Relaxed structures: In3Ga2Al3P8

One point defect at a time was put into In3Ga2Al3P8: P vacancy (site 4 of 8); P-on-Ga antisite (site 1 of 2). The perfect cell has 32 atoms. Its lattice was held, and the atoms relaxed.

A neutral P vacancy (site 4 of 8) in In3Ga2Al3P8 (Pm), 32-atom cell, spin-polarized, relaxed in r2SCAN:
31
Lattice="-6.8846 3.9808 0.0002 -6.8846 -3.9808 0.0002 4.5894 0 13.0419" pbc="T T T"
Ga -3.438 -1.99 0.029
Al -6.88 -0.005 0.103
Al 0.005 0.005 0.103
Ga -3.44 1.99 0.093
P -3.438 -1.99 2.468
P -6.89 -0.006 2.475
P -0.005 0.006 2.475
P -3.444 1.99 2.496
Ga -5.734 -1.99 3.196
Al -9.18 0.005 3.224
Al -2.295 -0.005 3.224
Ga -5.753 1.99 3.205
P -5.764 -1.99 5.588
P -9.11 0.028 5.632
P -2.225 -0.028 5.632
P -5.845 1.99 5.56
Al -8.02 -1.99 6.021
Al -8.004 1.99 6.483
In -4.611 0.045 6.555
In -4.611 3.936 6.555
P -1.116 -1.99 8.835
P 2.264 -0.078 9.053
P -4.621 0.078 9.053
In -3.442 -1.99 9.811
In -7.077 -0.221 9.779
In -0.192 0.221 9.779
In -3.055 1.99 9.838
P -3.43 -1.99 12.398
P -6.896 -0.01 12.38
P -0.012 0.01 12.38
P -3.41 1.99 12.417

A neutral P vacancy (site 4 of 8) in In3Ga2Al3P8 (Pm), 32-atom cell, spin-polarized, relaxed in PBEsol:
31
Lattice="-6.8664 3.97 0.0014 -6.8664 -3.97 0.0014 4.575 0 12.9917" pbc="T T T"
Ga -3.435 -1.985 0.024
Al -6.87 -0.002 0.095
Al -0.004 0.002 0.094
Ga -3.433 1.985 0.094
P -3.435 -1.985 2.46
P -6.872 -0.004 2.464
P -0.006 0.004 2.463
P -3.438 1.985 2.488
Ga -5.729 -1.985 3.189
Al -9.153 0.003 3.22
Al -2.287 -0.003 3.219
Ga -5.74 1.985 3.189
P -5.828 1.985 5.538
P -5.772 -1.985 5.572
P -9.085 0.027 5.623
P -2.219 -0.027 5.622
Al -8.012 -1.985 6.142
In -4.598 0.033 6.508
Al -7.988 1.985 6.461
In -4.598 3.937 6.508
P -1.094 -1.985 8.816
P 2.266 -0.07 9.001
P -4.6 0.07 9.002
In -7.028 -0.233 9.74
In -0.161 0.233 9.739
In -3.421 -1.985 9.77
In -3.07 1.985 9.772
P -3.431 -1.985 12.343
P -6.885 -0.016 12.324
P -0.018 0.016 12.323
P -3.413 1.985 12.347

A neutral P-on-Ga antisite (site 1 of 2) in In3Ga2Al3P8 (Pm), 32-atom cell, relaxed in r2SCAN:
32
Lattice="-6.8846 3.9808 0.0002 -6.8846 -3.9808 0.0002 4.5894 0 13.0419" pbc="T T T"
Al -6.862 -3.967 0.109
P -3.523 -1.99 0.101
Al -6.862 -0.014 0.109
Ga -3.436 1.99 0.102
P -3.536 -1.99 2.385
P -6.925 0.008 2.459
P -0.04 -0.008 2.459
P -3.481 1.99 2.487
Ga -5.823 -1.99 3.197
Al -9.209 -0.002 3.189
Al -2.325 0.002 3.189
Ga -5.787 1.99 3.215
P -5.837 -1.99 5.548
P -9.102 0.013 5.574
P -2.218 -0.013 5.574
P -5.854 1.99 5.568
Al -8.037 -1.99 6.376
Al -8.051 1.99 6.411
In -11.483 -0.002 6.454
In -4.598 0.002 6.454
P -1.153 -1.99 8.796
P -1.068 1.99 8.763
P -4.561 0.022 8.974
P 2.324 -0.022 8.974
In -3.419 -1.99 9.883
In -6.888 0.023 9.854
In -0.003 -0.023 9.854
In -3.32 1.99 9.864
P -3.423 -1.99 12.431
P -3.19 1.99 12.373
P -6.889 0.033 12.455
P -0.004 -0.033 12.454

A neutral P-on-Ga antisite (site 1 of 2) in In3Ga2Al3P8 (Pm), 32-atom cell, relaxed in PBEsol:
32
Lattice="-6.8664 3.97 0.0014 -6.8664 -3.97 0.0014 4.575 0 12.9917" pbc="T T T"
P -3.475 -1.985 0.05
Al -6.86 -0.009 0.116
Al 0.006 0.009 0.114
Ga -3.419 1.985 0.109
P -3.456 -1.985 2.344
P -6.871 0.007 2.459
P -0.005 -0.007 2.457
P -3.447 1.985 2.48
Ga -5.759 -1.985 3.159
Al -9.15 -0.006 3.171
Al -2.284 0.006 3.17
Ga -5.741 1.985 3.206
P -5.807 -1.985 5.517
P -9.07 0.015 5.553
P -2.204 -0.015 5.552
P -5.823 1.985 5.552
Al -8.017 -1.985 6.351
In -11.441 0 6.429
In -4.575 0 6.427
Al -8.021 1.985 6.391
P -1.131 1.985 8.75
P -1.146 -1.985 8.769
P -4.57 0.007 8.941
P 2.297 -0.007 8.94
In -3.404 -1.985 9.847
In -6.893 0.005 9.813
In -0.027 -0.005 9.812
In -3.382 1.985 9.86
P -3.417 -1.985 12.385
P -6.874 -0.008 12.391
P -0.008 0.008 12.389
P -3.393 1.985 12.413
